K2TiTeO6 (Fm-3m)

The starting structure is a calculated one from the Open Quantum Materials Database.

How was it computed?
Structure relaxed by r2SCAN in the program VASP. Relaxed separately: the hybrid HSE06 (VASP) and PBEsol (VASP).

Computing times, on virtual CPUs of a shared Intel Xeon server
Method | k-points | One run
r2SCAN (VASP) | 5×5×5 | 1.7 min on 1 CPU
PBEsol (VASP) | 5×5×5 | 50 s on 1 CPU
mBJ (VASP) | 5×5×5 | 4.8 min on 1 CPU
mBEEF (VASP) | 5×5×5 | 4.8 min on 1 CPU
HSE06 (VASP) | 3×3×3 | 6.9 min on 4 CPUs
DD-r2SCANH (VASP) | 3×3×3 | 7.4 min on 2 CPUs
One run is the wall time to compute the 10-atom cell from scratch, at fixed geometry with those k-points, plus any analysis of its bands, orbitals and charges, which differs between methods. One run of DD-r2SCANH (VASP) leaves out the run for its permittivity. Semilocal runs correct the energies, forces and stresses of HSE06 (VASP) for a coarse k-mesh, and a single run's time leaves them out.

Spin-orbit coupling is left out of the properties listed below, though the crystal holds Te. Optical values are for the mean permittivity over polarisations, from direct transitions, broadened by 0.1 eV or more, and lack excitons, local fields and phonons. They have a k-mesh of their own (10×10×10), which can leave them a few per cent off. For HSE06 they come from its own bands, often on a coarser mesh. The onset of absorption is not the band gap. In tests on known crystals, it was typically 23% too low in PBEsol and 8% too low in r2SCAN, but 9% too high with the hybrid HSE06. In tests on transparent crystals, the index at 589 nm was typically 11% too high in PBEsol and 6% too high in r2SCAN, and 3 or 4% off with the hybrid HSE06. The HSE06 k-mesh is coarse, which can put its gap about 0.05 eV off.

Where are the atoms?
The crystal is cubic (Fm-3m). Its primitive cell in POSCAR format:
K2TiTeO6
1.0
0 3.9074 3.9074
3.9074 0 3.9074
3.9074 3.9074 0
O K Ti Te
6 2 1 1
Direct
0.7467 0.2533 0.2533
0.2533 0.7467 0.7467
0.2533 0.7467 0.2533
0.7467 0.2533 0.7467
0.2533 0.2533 0.7467
0.7467 0.7467 0.2533
0.25 0.25 0.25
0.75 0.75 0.75
0 0 0
0.5 0.5 0.5

What does the calculation predict?
Property | Method and value
Band gap (eV) | r2SCAN gives 1.93, HSE06 gives 3.07, PBEsol gives 1.37
Formation energy (eV/atom) | r2SCAN gives −2.146, HSE06 gives −1.962, PBEsol gives −2.004
Volume per atom (Å³) | r2SCAN gives 11.93, HSE06 gives 11.81, PBEsol gives 11.95
Onset of strong absorption (10 per μm), in eV | r2SCAN gives 3.26, HSE06 gives 4.46, PBEsol gives 2.83
Reflectance at 589 nm (%) | r2SCAN gives 16.6, HSE06 gives 12.4, PBEsol gives 20.3
Refractive index at 589 nm | r2SCAN gives 2.37, HSE06 gives 2.08, PBEsol gives 2.64

In r2SCAN the gap is nearly direct; the valence edge is mainly O p; the conduction edge is mainly Ti d and Te s. In GPAW, PBEsol gives a band gap of 1.49 eV (while in VASP it gives 1.37 eV).

What is known of its stability?
At 0 K, PBEsol finds no imaginary vibration at the zone centre.